Relaxed structures from a DFT study of Na on Sn's site in SnO2 (P42/mnm)

They can include metastable forms and reference structures, such as a clean host or a free molecule. Learned potentials proposed many of the starting structures, and made any amorphous part.

A periodic cell (NaO48Sn23, charge -3), relaxed in r2SCAN:
72
Lattice="9.5187 0 0 0 9.5187 0 0 0 9.6027" pbc="T T T"
Na -0.001 0 -0.001
O 3.844 0.919 1.61
Sn 2.363 2.362 1.578
Sn 7.158 2.362 1.608
O 0.922 3.845 1.609
O 5.692 3.83 1.609
O 3.828 5.689 1.609
O 8.598 5.673 1.609
Sn 2.362 7.157 1.608
Sn 7.158 7.157 1.579
O 5.677 8.6 1.609
O 8.538 0.978 1.737
O 0.982 8.54 1.737
Sn 0.001 0 3.158
Sn 4.761 0 3.202
O 1.472 1.474 3.215
O 6.147 1.503 3.226
O 3.306 3.303 3.193
O 8.019 3.371 3.226
Sn 0.001 4.76 3.202
Sn 4.76 4.759 3.194
O 1.502 6.148 3.227
O 6.214 6.215 3.192
O 3.374 8.016 3.226
O 8.049 8.045 3.215
O 3.814 0.904 4.8
O 8.595 0.923 4.8
Sn 2.383 2.382 4.8
Sn 7.148 2.372 4.799
O 0.907 3.815 4.8
O 5.679 3.842 4.8
O 3.841 5.676 4.799
O 8.614 5.704 4.8
Sn 2.373 7.147 4.799
Sn 7.138 7.137 4.799
O 0.926 8.596 4.801
O 5.707 8.615 4.8
Sn 0.001 0.001 6.442
Sn 4.761 0 6.397
O 1.472 1.474 6.386
O 6.147 1.503 6.372
O 3.306 3.303 6.408
O 8.019 3.371 6.373
Sn 0.001 4.76 6.397
Sn 4.76 4.76 6.405
O 1.502 6.148 6.373
O 6.215 6.216 6.407
O 3.374 8.016 6.373
O 8.048 8.046 6.385
O 8.537 0.978 7.863
O 0.982 8.54 7.862
O 3.844 0.919 7.99
Sn 2.362 2.361 8.022
Sn 7.158 2.362 7.991
O 0.922 3.845 7.99
O 5.692 3.83 7.99
O 3.829 5.689 7.991
O 8.599 5.674 7.99
Sn 2.362 7.157 7.992
Sn 7.158 7.157 8.021
O 5.677 8.6 7.991
Sn 4.76 0.001 9.602
O 1.522 1.522 9.601
O 6.176 1.485 9.601
O 3.341 3.338 9.601
O 8.037 3.341 9.601
Sn 0.001 4.76 9.601
Sn 4.76 4.759 9.602
O 1.484 6.178 9.601
O 6.179 6.181 9.601
O 3.344 8.034 9.601
O 8 7.993 9.601

A periodic cell (NaO48Sn23, charge -1, atomic moments summing to 1.6 μB), relaxed in r2SCAN:
72
Lattice="9.5187 0 0 0 9.5187 0 0 0 9.6027" pbc="T T T"
O 8.05 3.321 -0.001
O 3.841 0.922 1.604
Sn 2.382 2.382 1.586
Sn 7.129 2.39 1.604
O 0.923 3.842 1.605
O 5.683 3.838 1.608
O 3.838 5.682 1.608
O 8.597 5.678 1.604
Sn 2.392 7.128 1.603
Sn 7.137 7.137 1.586
O 5.679 8.597 1.605
O 8.544 0.974 1.728
O 0.974 8.546 1.722
Sn 0.001 0 3.197
Sn 4.76 0 3.201
O 1.462 1.461 3.199
O 6.171 1.487 3.214
O 3.304 3.304 3.199
O 8.034 3.348 3.214
Sn 0.001 4.76 3.202
Sn 4.76 4.759 3.201
O 1.485 6.174 3.213
O 6.216 6.216 3.199
O 3.346 8.034 3.213
O 8.059 8.057 3.199
O 3.816 0.908 4.8
O 8.59 0.929 4.8
Sn 2.381 2.38 4.8
Sn 7.141 2.379 4.801
O 0.91 3.816 4.8
O 5.682 3.839 4.8
O 3.839 5.68 4.799
O 8.611 5.703 4.8
Sn 2.38 7.14 4.8
Sn 7.14 7.139 4.8
O 0.93 8.59 4.8
O 5.704 8.611 4.8
Sn 0 0.001 6.403
Sn 4.761 0 6.398
O 1.462 1.461 6.401
O 6.174 1.485 6.386
O 3.305 3.303 6.4
O 8.036 3.345 6.386
Sn 0.001 4.759 6.399
Sn 4.76 4.76 6.398
O 1.487 6.171 6.385
O 6.216 6.215 6.4
O 3.349 8.033 6.386
O 8.059 8.057 6.4
O 8.545 0.972 7.877
O 0.976 8.544 7.873
O 3.843 0.922 7.995
Sn 2.383 2.382 8.014
Sn 7.129 2.39 7.997
O 0.924 3.841 7.996
O 5.683 3.838 7.991
O 3.838 5.681 7.991
O 8.597 5.677 7.995
Sn 2.392 7.128 7.996
Sn 7.138 7.136 8.013
O 5.68 8.597 7.996
Na -0.001 0.001 9.602
Sn 4.76 0 9.602
O 1.515 1.514 9.601
O 6.198 1.471 9.602
O 3.337 3.335 9.601
Sn 0.001 4.759 9.6
Sn 4.76 4.76 9.601
O 1.471 6.198 9.601
O 6.184 6.184 9.601
O 3.323 8.048 9.6
O 8.007 8.003 9.601

A periodic cell (NaO48Sn23, charge +1, atomic moments summing to 3.3 μB), relaxed in r2SCAN:
72
Lattice="9.5187 0 0 0 9.5187 0 0 0 9.6027" pbc="T T T"
O 3.826 0.92 1.594
Sn 2.411 2.414 1.613
Sn 7.109 2.411 1.606
O 0.92 3.83 1.596
O 5.676 3.844 1.604
O 3.849 5.669 1.607
O 8.598 5.691 1.593
Sn 2.421 7.101 1.602
Sn 7.105 7.108 1.612
O 5.691 8.6 1.596
O 8.543 0.974 1.723
O 0.978 8.546 1.719
Sn 4.76 0.001 3.204
Sn 9.513 0.006 3.228
O 1.457 1.452 3.181
O 6.181 1.48 3.206
O 3.308 3.307 3.217
O 8.041 3.339 3.206
Sn 0 4.761 3.204
Sn 4.764 4.755 3.212
O 1.473 6.189 3.2
O 6.212 6.212 3.217
O 3.334 8.044 3.201
O 8.07 8.06 3.18
O 3.814 0.908 4.801
O 8.585 0.934 4.805
Sn 2.374 2.373 4.8
Sn 7.137 2.383 4.801
O 0.91 3.814 4.799
O 5.685 3.834 4.803
O 3.834 5.683 4.796
O 8.611 5.706 4.801
Sn 2.384 7.136 4.798
Sn 7.147 7.146 4.8
O 0.936 8.585 4.794
O 5.708 8.611 4.798
O 1.452 1.458 6.419
O 6.189 1.473 6.4
O 3.308 3.306 6.383
O 8.046 3.332 6.399
Sn 0.002 4.759 6.396
Sn 4.756 4.763 6.388
O 1.48 6.18 6.394
O 6.212 6.212 6.383
O 3.341 8.039 6.393
O 8.063 8.068 6.42
Sn 0.007 9.512 6.371
Sn 4.762 9.517 6.395
O 8.544 0.975 7.88
O 0.977 8.544 7.878
O 3.83 0.918 8.003
Sn 2.415 2.41 7.986
Sn 7.102 2.42 7.998
O 0.922 3.827 8.006
O 5.671 3.849 7.992
O 3.844 5.673 7.995
O 8.6 5.688 8.004
Sn 2.412 7.108 7.994
Sn 7.109 7.104 7.987
O 5.694 8.599 8.006
Sn 4.761 0.001 9.601
Na 9.518 -0.001 9.601
O 1.508 1.509 9.601
O 6.214 1.461 9.601
O 3.326 3.324 9.601
O 8.061 3.305 9.601
Sn 0.002 4.76 9.601
Sn 4.759 4.758 9.601
O 1.461 6.214 9.602
O 6.193 6.193 9.601
O 8.011 8.008 9.601
O 3.308 8.059 9.601

A periodic cell (NaO48Sn23, charge -2, atomic moments summing to 0.8 μB), relaxed in r2SCAN:
72
Lattice="9.5187 0 0 0 9.5187 0 0 0 9.6027" pbc="T T T"
Na 0 0.001 -0.001
O 3.841 0.921 1.605
Sn 2.374 2.374 1.587
Sn 7.146 2.373 1.605
O 0.923 3.843 1.606
O 5.688 3.833 1.607
O 3.833 5.686 1.608
O 8.597 5.677 1.605
Sn 2.376 7.145 1.605
Sn 7.146 7.146 1.586
O 5.679 8.598 1.606
O 8.543 0.974 1.727
O 0.979 8.543 1.727
Sn 0.001 0 3.172
Sn 4.76 0.001 3.201
O 1.468 1.469 3.208
O 6.158 1.495 3.219
O 3.306 3.304 3.197
O 8.026 3.36 3.219
Sn 0.001 4.759 3.201
Sn 4.761 4.759 3.198
O 1.493 6.161 3.22
O 6.215 6.215 3.197
O 3.361 8.025 3.22
O 8.053 8.05 3.207
O 3.815 0.906 4.8
O 8.594 0.924 4.8
Sn 2.381 2.38 4.8
Sn 7.146 2.374 4.799
O 0.908 3.816 4.8
O 5.681 3.84 4.8
O 3.84 5.678 4.799
O 8.613 5.703 4.8
Sn 2.375 7.145 4.8
Sn 7.139 7.138 4.8
O 0.927 8.594 4.8
O 5.705 8.613 4.8
Sn 0 0.001 6.427
Sn 4.76 0 6.398
O 1.468 1.468 6.392
O 6.16 1.494 6.379
O 3.306 3.304 6.402
O 8.027 3.359 6.379
Sn 0.002 4.759 6.398
Sn 4.76 4.76 6.402
O 1.495 6.159 6.38
O 6.214 6.215 6.402
O 3.362 8.024 6.38
O 8.053 8.05 6.392
O 8.542 0.976 7.873
O 0.977 8.544 7.874
O 3.842 0.921 7.994
Sn 2.375 2.373 8.013
Sn 7.145 2.374 7.995
O 0.923 3.842 7.995
O 5.688 3.833 7.991
O 3.832 5.686 7.992
O 8.597 5.676 7.994
Sn 2.374 7.146 7.995
Sn 7.147 7.145 8.013
O 5.68 8.598 7.994
Sn 4.76 0 9.601
O 1.516 1.516 9.601
O 6.185 1.478 9.601
O 3.336 3.333 9.601
O 8.043 3.334 9.601
Sn 0.001 4.76 9.601
Sn 4.76 4.76 9.601
O 1.478 6.185 9.601
O 6.184 6.185 9.601
O 3.336 8.04 9.601
O 8.006 8.002 9.601

A periodic cell (NaO48Sn23, atomic moments summing to 0.9 μB), relaxed in r2SCAN:
72
Lattice="9.5187 0 0 0 9.5187 0 0 0 9.6027" pbc="T T T"
O 3.173 3.162 0.007
O 1.439 6.228 0.007
O 7.995 7.932 0.001
O 1.737 0.414 0.785
Sn 2.484 7.062 1.55
O 3.879 0.976 1.609
Sn 7.153 2.375 1.601
O 0.909 3.774 1.57
O 5.639 3.781 1.586
O 3.811 5.563 1.582
O 8.584 5.649 1.599
Sn 7.123 7.117 1.557
O 5.667 8.59 1.612
O 1.243 8.925 1.585
O 8.612 1.044 1.707
Sn 2.395 2.4 1.72
O 1.411 6.281 3.115
O 3.312 8.061 3.148
O 6.18 1.484 3.218
O 3.327 3.329 3.237
O 8.005 3.369 3.224
Sn 4.802 4.765 3.2
Sn 9.498 4.76 3.187
O 6.224 6.234 3.183
O 8.108 8.06 3.151
Sn 4.785 9.515 3.211
Sn 9.397 0.136 3.253
O 1.446 1.492 3.266
O 3.816 5.72 4.747
O 3.812 0.902 4.789
Sn 2.393 2.394 4.803
Sn 7.103 2.412 4.815
O 0.932 3.854 4.776
O 5.666 3.874 4.804
O 8.621 5.725 4.776
Sn 2.337 7.175 4.764
Sn 7.178 7.167 4.785
O 5.709 8.598 4.787
O 0.9 8.652 4.753
O 8.554 0.975 4.873
O 3.341 3.361 6.332
O 3.356 8.016 6.348
O 1.495 1.489 6.384
O 6.12 1.504 6.383
O 7.974 3.426 6.368
Sn 4.756 4.841 6.38
Sn 9.509 4.761 6.377
O 1.466 6.184 6.354
O 6.219 6.24 6.395
O 8.062 8.059 6.396
Sn 4.751 9.51 6.388
Sn 0.001 0.01 6.464
O 8.611 1.108 7.827
Sn 2.457 2.451 7.869
O 1.015 8.623 7.91
O 3.761 0.902 8.029
Sn 7.139 2.387 7.972
O 0.928 3.784 8.015
O 5.599 3.783 7.972
O 3.744 5.621 8.005
O 8.617 5.671 7.973
Sn 7.147 7.138 8.012
Sn 2.345 7.174 7.965
O 5.675 8.609 7.976
Na 9.26 0.031 9.508
O 6.2 1.468 9.591
O 8.013 3.355 9.591
Sn 4.75 4.702 9.573
Sn 9.49 4.772 9.588
O 6.141 6.151 9.576
O 3.401 7.983 9.585
Sn 4.799 9.506 9.594

A periodic cell (NaO96Sn47, charge -3), relaxed in r2SCAN:
144
Lattice="-9.5187 -9.5187 0 9.5187 -9.5187 0 0 -9.5187 9.6027" pbc="T T T"
O -1.496 -15.681 0
Sn 0 -14.292 0
O -3.301 -12.82 0
O 1.444 -12.81 0
O -6.162 -11.016 0
O -1.451 -10.97 0
O 3.292 -10.962 0
Sn -4.773 -9.519 0
Sn 0 -9.519 0
Sn 4.773 -9.519 0
O -3.292 -8.075 0
O 1.452 -8.067 0
O -7.995 -7.994 0
O 6.162 -8.022 0
O -6.175 -6.176 0
O -1.443 -6.228 0
O 3.301 -6.218 0
Sn -4.759 -4.76 0
Sn 4.759 -4.759 0
Sn 0 -4.745 0
O 1.496 -3.356 0
O -3.344 -3.343 0
O -1.523 -1.526 0
Na -0.001 0 0
Sn -2.362 -16.675 1.607
Sn 2.362 -16.675 1.574
O -3.835 -15.202 1.604
O 0.93 -15.168 1.613
O -5.684 -13.354 1.604
O -0.917 -13.33 1.597
O 3.825 -13.344 1.607
Sn -7.157 -11.881 1.606
Sn -2.38 -11.898 1.604
Sn 2.378 -11.897 1.603
Sn 7.156 -11.881 1.575
O -3.811 -10.436 1.596
O 0.92 -10.439 1.608
O 5.65 -10.449 1.613
O -5.65 -8.589 1.613
O -0.92 -8.599 1.608
O 3.811 -8.601 1.597
Sn -2.377 -7.141 1.603
Sn 2.38 -7.139 1.604
O -3.825 -5.694 1.608
O 0.918 -5.707 1.596
O -0.931 -3.87 1.614
O -0.987 -18.053 1.73
O -8.533 -10.504 1.731
Sn -0.001 -19.038 3.126
O -1.471 -20.509 3.209
O 1.47 -17.567 3.209
O -3.38 -17.531 3.223
O -6.217 -15.736 3.212
O -1.506 -15.659 3.223
O 3.307 -15.731 3.181
Sn -4.759 -14.278 3.204
Sn -0.007 -14.271 3.202
Sn 4.759 -14.278 3.19
O -8.013 -12.898 3.223
O -3.301 -12.82 3.212
O 1.449 -12.814 3.205
O 6.212 -12.825 3.181
O -6.14 -11.025 3.223
O -1.457 -10.977 3.205
O 3.295 -10.968 3.205
Sn -4.752 -9.526 3.202
Sn 0 -9.519 3.229
Sn 4.752 -9.512 3.202
O -3.295 -8.07 3.205
O 1.458 -8.061 3.205
O -1.448 -6.224 3.205
Sn 0.007 -4.767 3.202
O -0.917 -22.864 4.796
O -3.826 -19.955 4.795
O 0.924 -19.961 4.796
O -0.924 -18.114 4.796
O 3.826 -18.121 4.795
Sn -7.138 -16.657 4.821
Sn -2.375 -16.663 4.792
Sn 2.381 -16.657 4.782
O -3.838 -15.199 4.814
O 0.917 -15.211 4.795
O 5.681 -15.199 4.788
O -5.681 -13.357 4.815
O 3.838 -13.357 4.788
O -0.917 -13.346 4.807
Sn -7.144 -11.893 4.792
Sn -2.381 -11.899 4.821
Sn 2.375 -11.893 4.811
Sn 7.138 -11.9 4.782
O -3.826 -10.436 4.807
O 0.924 -10.442 4.807
O -0.924 -8.595 4.807
O 3.826 -8.602 4.807
Sn -2.374 -7.144 4.811
O 0.917 -5.692 4.807
Sn -0.007 -23.79 6.401
O 1.448 -22.332 6.398
O -1.458 -20.495 6.397
O 3.295 -20.486 6.398
Sn -4.752 -19.044 6.401
Sn 0 -19.038 6.374
Sn 4.752 -19.03 6.401
O -3.295 -17.589 6.398
O 1.457 -17.58 6.397
O 6.14 -17.531 6.38
O -6.212 -15.731 6.422
O -1.449 -15.743 6.398
O 3.301 -15.736 6.391
O 8.013 -15.659 6.38
Sn -4.759 -14.278 6.413
Sn 0.007 -14.285 6.401
Sn 4.759 -14.278 6.398
O 1.506 -12.898 6.38
O -3.307 -12.825 6.422
O 6.217 -12.82 6.391
O -1.47 -10.99 6.394
O 3.38 -11.025 6.379
O 1.47 -8.048 6.394
Sn 0 -9.519 6.477
O 8.533 -18.052 7.872
O 0.987 -10.504 7.872
O 0.931 -24.687 7.989
O 3.825 -22.863 7.995
O -0.918 -22.849 8.006
Sn -2.38 -21.417 7.999
Sn 2.378 -21.415 8
O -3.811 -19.955 8.006
O 0.92 -19.957 7.995
O 5.65 -19.967 7.99
O -5.65 -18.108 7.989
O -0.92 -18.118 7.995
O 3.811 -18.12 8.006
Sn -7.156 -16.675 8.028
Sn -2.378 -16.66 8
Sn 2.38 -16.658 7.999
Sn 7.157 -16.675 7.997
O -3.825 -15.212 7.995
O 0.917 -15.226 8.006
O 5.684 -15.202 7.999
O -0.93 -13.388 7.989
O 3.835 -13.354 7.998
Sn -2.362 -11.881 8.029
Sn 2.362 -11.881 7.996

A periodic cell (NaO96Sn47, charge -1, atomic moments summing to 1.6 μB), relaxed in r2SCAN:
144
Lattice="-9.5187 -9.5187 0 9.5187 -9.5187 0 0 -9.5187 9.6027" pbc="T T T"
O 1.513 -17.525 0.008
Sn -0.002 -14.284 0.001
O -3.305 -12.824 -0.001
O 1.45 -12.82 0
O -6.194 -10.994 0
O -1.453 -10.973 0
O 3.301 -10.969 0
Sn -4.764 -9.521 0.001
Sn 0 -9.519 0
Sn 4.765 -9.517 -0.001
O -3.301 -8.069 0
O 1.454 -8.065 0.001
O 6.194 -8.044 0
O -6.179 -6.179 0
O -1.45 -6.218 0
O 3.305 -6.214 0.001
Sn -4.759 -4.76 0
Sn 0.002 -4.753 -0.001
Sn 4.76 -4.76 0
O -3.34 -3.339 0
O 1.475 -3.323 0.001
Na -0.001 0 0
Sn -2.384 -16.651 1.608
Sn 2.383 -16.655 1.586
O -3.839 -15.199 1.603
O 0.924 -15.184 1.61
O -5.678 -13.36 1.604
O -0.926 -13.345 1.598
O 3.83 -13.348 1.608
Sn -7.126 -11.908 1.606
Sn -2.379 -11.898 1.601
Sn 2.38 -11.899 1.599
Sn 7.14 -11.896 1.58
O -3.825 -10.445 1.598
O 0.925 -10.444 1.598
O 5.669 -10.439 1.608
O -5.664 -8.595 1.61
O -0.925 -8.594 1.598
O 3.826 -8.593 1.598
Sn -2.38 -7.139 1.599
Sn 2.379 -7.14 1.603
O -3.829 -5.689 1.608
O 0.926 -5.692 1.598
O -0.922 -3.85 1.607
O -0.974 -18.062 1.734
O -8.543 -10.491 1.732
O -1.456 -20.498 3.2
Sn -0.003 -19.031 3.197
O 1.463 -17.577 3.203
O -3.35 -17.549 3.218
O -6.215 -15.734 3.207
O -1.49 -15.684 3.219
O 3.307 -15.732 3.196
Sn -4.759 -14.28 3.21
Sn -0.006 -14.269 3.203
Sn 4.762 -14.277 3.195
O -8.033 -12.865 3.215
O -3.305 -12.824 3.205
O 1.452 -12.82 3.2
O 6.216 -12.822 3.191
O -6.167 -11.006 3.217
O -1.456 -10.975 3.201
O 3.302 -10.97 3.199
Sn -4.749 -9.524 3.202
Sn 0 -9.519 3.199
Sn 4.751 -9.512 3.202
O -3.299 -8.068 3.2
O 1.456 -8.063 3.203
O -1.451 -6.218 3.2
Sn 0.005 -4.768 3.201
O -0.918 -22.865 4.794
Sn 2.377 -21.414 4.803
O -3.825 -19.955 4.793
O 0.924 -19.96 4.815
O -0.926 -18.11 4.82
O 3.827 -18.119 4.794
Sn -7.14 -16.658 4.81
Sn -2.379 -16.658 4.804
Sn 2.381 -16.657 4.796
O -3.838 -15.202 4.811
O 0.918 -15.212 4.793
O 5.685 -15.2 4.793
O -5.685 -13.355 4.809
O 3.838 -13.354 4.792
O -0.918 -13.345 4.81
Sn -2.381 -11.899 4.807
Sn 2.379 -11.898 4.798
Sn 7.14 -11.898 4.793
O -3.827 -10.437 4.809
O 0.926 -10.445 4.784
O -0.924 -8.595 4.787
O 3.825 -8.601 4.81
Sn -2.377 -7.142 4.8
O 0.919 -5.692 4.809
Sn -0.005 -23.788 6.402
O 1.451 -22.338 6.403
O -1.455 -20.493 6.4
O 3.299 -20.489 6.403
Sn -4.751 -19.044 6.401
Sn 0 -19.037 6.404
Sn 4.749 -19.032 6.401
O -3.302 -17.586 6.404
O 1.456 -17.581 6.402
O 6.167 -17.55 6.386
O -6.216 -15.734 6.411
O -1.452 -15.737 6.403
O 3.305 -15.733 6.398
O 8.033 -15.69 6.388
Sn -4.762 -14.279 6.408
Sn 0.006 -14.288 6.4
Sn 4.759 -14.276 6.393
O 1.489 -12.872 6.384
O -3.307 -12.824 6.407
O 6.215 -12.822 6.396
O -1.463 -10.979 6.4
O 3.35 -11.007 6.385
Sn 0.003 -9.525 6.406
O 1.457 -8.059 6.403
O 8.543 -18.065 7.87
O 0.974 -10.494 7.869
O 0.922 -24.707 7.995
O -0.926 -22.864 8.005
O 3.829 -22.867 7.995
Sn -2.378 -21.416 8
Sn 2.38 -21.417 8.003
O -3.826 -19.963 8.005
O 0.925 -19.962 8.005
O 5.664 -19.961 7.993
O -5.669 -18.117 7.995
O -0.925 -18.113 8.005
O 3.825 -18.111 8.005
Sn -7.14 -16.66 8.023
Sn -2.38 -16.657 8.004
Sn 2.379 -16.658 8.002
Sn 7.127 -16.649 7.997
O -3.83 -15.208 7.995
O 0.926 -15.212 8.005
O 5.678 -15.196 7.999
O -0.924 -13.373 7.993
O 3.839 -13.358 8
Sn -2.383 -11.901 8.017
Sn 2.384 -11.906 7.995
O -1.474 -25.233 9.601
O -1.512 -11.032 9.595

A periodic cell (NaO96Sn47, charge +1, atomic moments summing to 3.3 μB), relaxed in r2SCAN:
144
Lattice="-9.5187 -9.5187 0 9.5187 -9.5187 0 0 -9.5187 9.6027" pbc="T T T"
Na 0 -19.035 0.001
O -1.456 -15.738 -0.001
Sn -0.003 -14.274 -0.001
O -3.308 -12.826 0
O 1.458 -12.829 0
O -6.219 -10.975 0.002
O -1.457 -10.975 0
O 3.311 -10.976 -0.001
Sn -4.756 -9.521 0
Sn 0 -9.519 0
Sn 4.756 -9.515 -0.001
O -3.311 -8.061 0
O 1.457 -8.062 0
O -6.191 -6.191 -0.001
O -1.458 -6.208 0
O 3.308 -6.211 -0.001
Sn -4.759 -4.759 0
Sn 0.003 -4.763 0
Sn 4.76 -4.76 -0.001
O -3.327 -3.327 0
O 1.457 -3.299 0.001
O -1.506 -1.507 0.002
Sn -2.406 -16.632 1.608
Sn 2.405 -16.632 1.606
O -3.842 -15.195 1.601
O 0.919 -15.21 1.598
O -5.674 -13.364 1.602
O -0.927 -13.356 1.599
O 3.834 -13.353 1.606
Sn -7.109 -11.929 1.608
Sn -2.381 -11.9 1.598
Sn 2.382 -11.9 1.596
Sn 7.115 -11.923 1.607
O -3.837 -10.446 1.599
O 0.928 -10.446 1.592
O 5.693 -10.437 1.598
O -5.692 -8.599 1.598
O -0.927 -8.591 1.592
O 3.838 -8.591 1.599
Sn -2.381 -7.137 1.597
Sn 2.382 -7.137 1.597
O -3.833 -5.685 1.605
O 0.928 -5.681 1.599
O -0.919 -3.828 1.598
O -0.97 -18.066 1.734
O -8.546 -10.487 1.734
O -1.451 -20.493 3.189
Sn -0.003 -19.033 3.246
O -3.331 -17.562 3.212
O 1.456 -17.584 3.188
O -6.213 -15.733 3.201
O -1.475 -15.707 3.211
O 3.306 -15.732 3.21
Sn -4.758 -14.279 3.213
Sn -0.003 -14.271 3.203
Sn 4.761 -14.279 3.199
O -8.046 -12.847 3.21
O -3.304 -12.824 3.202
O 1.457 -12.828 3.194
O 6.214 -12.824 3.21
O -6.189 -10.992 3.21
O -1.454 -10.974 3.195
O 3.31 -10.975 3.194
Sn -4.753 -9.521 3.203
Sn 0 -9.519 3.181
Sn 4.753 -9.515 3.202
O -3.308 -8.063 3.195
O 1.456 -8.064 3.194
O -1.456 -6.21 3.195
Sn 0.002 -4.765 3.202
O -0.918 -22.863 4.795
Sn -2.375 -21.414 4.807
Sn 2.379 -21.416 4.809
O -3.823 -19.955 4.794
O 0.925 -19.963 4.832
O -0.929 -18.109 4.835
O 3.825 -18.119 4.795
Sn -2.381 -16.656 4.811
Sn 2.377 -16.662 4.807
O -3.835 -15.202 4.808
O 0.918 -15.213 4.794
O 5.685 -15.203 4.796
O -5.685 -13.353 4.805
O 3.835 -13.354 4.794
O -0.918 -13.343 4.808
Sn -2.376 -11.894 4.796
Sn 2.381 -11.899 4.792
O -3.825 -10.437 4.806
O 0.929 -10.446 4.77
O -0.925 -8.592 4.771
O 3.824 -8.601 4.808
Sn -2.379 -7.14 4.793
Sn 2.376 -7.142 4.795
O 0.919 -5.692 4.807
Sn -0.002 -23.79 6.4
O 1.456 -22.345 6.407
O -1.456 -20.492 6.408
O 3.308 -20.493 6.407
Sn -4.753 -19.041 6.4
Sn 0 -19.037 6.423
Sn 4.754 -19.035 6.4
O -3.31 -17.58 6.408
O 1.455 -17.581 6.408
O 6.189 -17.564 6.392
O -6.213 -15.731 6.392
O -1.457 -15.727 6.408
O 3.304 -15.732 6.401
O 8.046 -15.707 6.391
Sn -4.761 -14.276 6.403
Sn 0.004 -14.284 6.4
Sn 4.758 -14.277 6.389
O -3.305 -12.823 6.393
O 1.475 -12.849 6.391
O 6.213 -12.822 6.401
O -1.456 -10.972 6.413
O 3.332 -10.994 6.39
Sn 0.002 -9.521 6.359
O 1.453 -8.062 6.413
O 8.55 -18.066 7.87
O 0.971 -10.488 7.871
O 0.92 -24.728 8.005
O -0.928 -22.874 8.003
O 3.833 -22.871 7.997
Sn -2.382 -21.419 8.005
Sn 2.381 -21.418 8.005
O -3.838 -19.965 8.004
O 0.927 -19.965 8.011
O 5.692 -19.956 8.005
O -5.693 -18.119 8.005
O -0.928 -18.11 8.011
O 3.838 -18.11 8.003
Sn -2.382 -16.655 8.006
Sn 2.382 -16.656 8.004
Sn -7.114 -16.632 7.995
Sn 7.111 -16.628 7.994
O -3.834 -15.203 7.996
O 0.928 -15.2 8.004
O 5.676 -15.193 7.999
O 3.843 -13.361 8.001
O -0.918 -13.345 8.004
Sn -2.403 -11.922 7.996
Sn 2.407 -11.924 7.994
O 6.22 -17.58 9.601
O -8.01 -17.53 9.601
